Relaxed structures: Cs3PdF5

In Cs3PdF5, every Pd atom was replaced by Ni, Cu or Pt. Each began in the structure of Cs3PdF5, and the atoms and the lattice relaxed within its symmetry.

Cs3PdF5 (P4/mbm), relaxed in r2SCAN (VASP):
{"group": "P4/mbm", "cell": {"a": 7.864, "c": 6.657}, "sites": [["Cs", "2a", 0, 0, 0], ["Cs", "4h", 0.1759, 0.3241, 0.5], ["F", "2b", 0, 0, 0.5], ["F", "8k", 0.1278, 0.6278, 0.2047], ["Pd", "2d", 0, 0.5, 0]]}

Cs3PdF5 (P4/mbm), relaxed in PBE (Quantum ESPRESSO):
{"group": "P4/mbm", "cell": {"a": 8.052, "c": 6.766}, "sites": [["Cs", "2a", 0, 0, 0], ["Cs", "4h", 0.1795, 0.3205, 0.5], ["F", "2b", 0, 0, 0.5], ["F", "8k", 0.1253, 0.6253, 0.2057], ["Pd", "2d", 0, 0.5, 0]]}

Cs3NiF5 (P4/mbm), unstable to distortion according to a learned potential, relaxed in PBE (Quantum ESPRESSO):
{"group": "P4/mbm", "cell": {"a": 8.021, "c": 6.56}, "sites": [["Cs", "2a", 0, 0, 0], ["Cs", "4h", 0.1819, 0.3181, 0.5], ["F", "2b", 0, 0, 0.5], ["F", "8k", 0.1153, 0.6153, 0.1961], ["Ni", "2d", 0, 0.5, 0]]}

Cs3CuF5 (P4/mbm), spin-polarized, relaxed in PBE (Quantum ESPRESSO):
{"group": "P4/mbm", "cell": {"a": 7.978, "c": 6.723}, "sites": [["Cs", "2a", 0, 0, 0], ["Cs", "4h", 0.1799, 0.3201, 0.5], ["Cu", "2d", 0, 0.5, 0], ["F", "2b", 0, 0, 0.5], ["F", "8k", 0.1206, 0.6207, 0.1978]]}

Cs3PtF5 (P4/mbm), relaxed in PBE (Quantum ESPRESSO):
{"group": "P4/mbm", "cell": {"a": 8.108, "c": 6.719}, "sites": [["Cs", "2a", 0, 0, 0], ["Cs", "4h", 0.18, 0.32, 0.5], ["F", "2b", 0, 0, 0.5], ["F", "8k", 0.125, 0.625, 0.2073], ["Pt", "2d", 0, 0.5, 0]]}
